AgRh2Cu2Al10 (P4mm)

This crystal was built from RuRh2Cu2Al10 (P4mm; itself made from Al2Cu by substitution) by replacing Ru by Ag.

Structure relaxed by PBE in the program GPAW. Relaxed separately: the machine-learned potential PET-OMat-S.

Computing times, on virtual CPUs of a shared server
Method | k-points | One run
PBE (GPAW) | 8×8×3 | 1.9 min on 8 CPUs
r2SCAN (VASP) | 8×8×3 | not given
PET-OMat-S | n/a | under 1 s on 1 CPU
One run is the wall time to compute the 15-atom cell from scratch, at fixed geometry with those k-points, plus any analysis of its bands, orbitals and charges, which differs between methods.

A machine-learned potential finds that this structure, once disturbed, distorts and gains at least 13 meV per atom. The density of states is a broadened average over interpolated bands, and can be 20% or more from the value at the Fermi level itself.

The crystal is tetragonal (P4mm). Its primitive cell in POSCAR format:
AgRh2Cu2Al10
1.0
2.9931 0 2.9931
2.9931 0 -2.9931
0 14.5016 0
Al Cu Ag Rh
10 2 1 2
Direct
0.5 0 0.0864
0 0.5 0.0864
0.5 0 0.3115
0 0.5 0.3115
0.5 0 0.507
0 0.5 0.507
0.5 0 0.7011
0 0.5 0.7011
0.5 0 0.8935
0 0.5 0.8935
0 0 0.4107
0 0 0.7972
0 0 0.1982
0 0 0.9884
0 0 0.6065

At 0 K, PET-OMat-S finds it unstable, with imaginary vibration in a supercell of 60 atoms (down to 174i cm⁻¹).

Property | PBE | PET-OMat-S
Formation energy (eV/atom) | −0.240 | −0.251
Volume per atom (Å³) | 17.32 | 17.22
Bulk modulus (GPa) | n/a | 100
Density of states within 0.4 eV of E_F (states/eV per atom) | 0.40 | n/a

It has no band gap in PBE.